Tetragonal KLiHgTe2 from first principles

This crystal was built from KLiMgTe2 (I-4m2) by replacing Mg by Hg.

We optimised the atoms and lattice with plane-wave PBEsol in VASP, keeping the symmetry. For comparison we relaxed it with the hybrid HSE06 (VASP), the machine-learned potential PET-OMAD-S and r2SCAN (VASP).

Computing times, on virtual CPUs of a shared Intel Xeon server
Method | k-points | One run
PBEsol (VASP) | 6×6×6 | not given
r2SCAN (VASP) | 6×6×6 | not given
TASK (GPAW) | 6×6×6 | 3.4 min on 2 CPUs
N12-SX (VASP) | 4×4×4 | not given
HSE06 (VASP) | 4×4×4 | not given
PET-OMAD-S | n/a | under 1 s on 1 CPU
One run is the wall time to compute the 5-atom cell from scratch, at fixed geometry with those k-points, plus any analysis of its bands, orbitals and charges, which differs between methods. Semilocal runs correct the energies, forces and stresses of N12-SX (VASP) and HSE06 (VASP) for a coarse k-mesh, and a single run's time leaves them out.

Spin-orbit coupling is left out of the properties listed below, though the crystal holds Hg and Te. The HSE06 k-mesh is coarse, which can put its gap about 0.05 eV off.

{"space_group": "I-4m2 (No. 119)", "abc_angstrom": [4.494, 4.494, 14.858], "angles": [90, 90, 90], "sites": [["Li", "2c", 0, 0.5, 0.25], ["Hg", "2d", 0.5, 0, 0.25], ["K", "2a", 0, 0, 0], ["Te", "4e", 0, 0, 0.3685]]}

Band gap (eV): PBEsol gives 0.52, HSE06 gives 1.34, r2SCAN gives 0.98
Formation energy (eV/atom): PBEsol gives −0.733, HSE06 gives −0.858, PET-OMAD-S gives −0.732, r2SCAN gives −0.873
Volume per atom (Å³): PBEsol gives 30.01, HSE06 gives 31.46, PET-OMAD-S gives 29.86, r2SCAN gives 31.32
Bulk modulus (GPa): PBEsol gives 22, PET-OMAD-S gives 20
Harmonic-mean electron mass (m_e): PBEsol gives 0.086, HSE06 gives 0.140
Harmonic-mean hole mass (m_e): PBEsol gives 0.15, HSE06 gives 0.30
Shear modulus (GPa): PBEsol gives 8, PET-OMAD-S gives 7
Debye temperature from elasticity (K): PBEsol gives 131, PET-OMAD-S gives 121
Highest TO phonon at Γ (cm⁻¹): PBEsol gives 275, PET-OMAD-S gives 269

In PBEsol the gap is direct; the valence edge is mainly Te p; the conduction edge is mainly Hg s, Te s and Te p.

At 0 K, PBEsol finds no imaginary vibration at the zone centre.